Relaxed structures: Ti2O

A uniaxial stress strained Ti2O along [0001]. Positive strain is tensile. The atoms and the rest of the lattice relaxed, so that the only stress is the imposed one.

Ti2O (P-3m1), -0.5% uniaxial strain along [0001], relaxed in r2SCAN (VASP):
{"group": "P-3m1", "cell": {"a": 2.961, "c": 4.796}, "sites": [["O", "1a", 0, 0, 0], ["Ti", "2d", "1/3", "2/3", 0.269]]}

Ti2O (P-3m1), -0.5% uniaxial strain along [0001], relaxed in PBEsol (VASP):
{"group": "P-3m1", "cell": {"a": 2.958, "c": 4.705}, "sites": [["O", "1a", 0, 0, 0], ["Ti", "2d", "1/3", "2/3", 0.263]]}

Ti2O (P-3m1), +0.5% uniaxial strain along [0001], relaxed in r2SCAN (VASP):
{"group": "P-3m1", "cell": {"a": 2.954, "c": 4.844}, "sites": [["O", "1a", 0, 0, 0], ["Ti", "2d", "1/3", "2/3", 0.2697]]}

Ti2O (P-3m1), +0.5% uniaxial strain along [0001], relaxed in PBEsol (VASP):
{"group": "P-3m1", "cell": {"a": 2.949, "c": 4.752}, "sites": [["O", "1a", 0, 0, 0], ["Ti", "2d", "1/3", "2/3", 0.264]]}

Ti2O (P-3m1), +1% uniaxial strain along [0001], relaxed in r2SCAN (VASP):
{"group": "P-3m1", "cell": {"a": 2.95, "c": 4.868}, "sites": [["O", "1a", 0, 0, 0], ["Ti", "2d", "1/3", "2/3", 0.27]]}

Ti2O (P-3m1), +1% uniaxial strain along [0001], relaxed in PBEsol (VASP):
{"group": "P-3m1", "cell": {"a": 2.945, "c": 4.776}, "sites": [["O", "1a", 0, 0, 0], ["Ti", "2d", "1/3", "2/3", 0.2644]]}

Ti2O (P-3m1), +1% uniaxial strain along [0001], other dimensions held, relaxed in r2SCAN (VASP):
{"group": "P-3m1", "cell": {"a": 2.957, "c": 4.868}, "sites": [["O", "1a", 0, 0, 0], ["Ti", "2d", "1/3", "2/3", 0.2698]]}

Ti2O (P-3m1), +1% uniaxial strain along [0001], other dimensions held, relaxed in PBEsol (VASP):
{"group": "P-3m1", "cell": {"a": 2.953, "c": 4.776}, "sites": [["O", "1a", 0, 0, 0], ["Ti", "2d", "1/3", "2/3", 0.264]]}
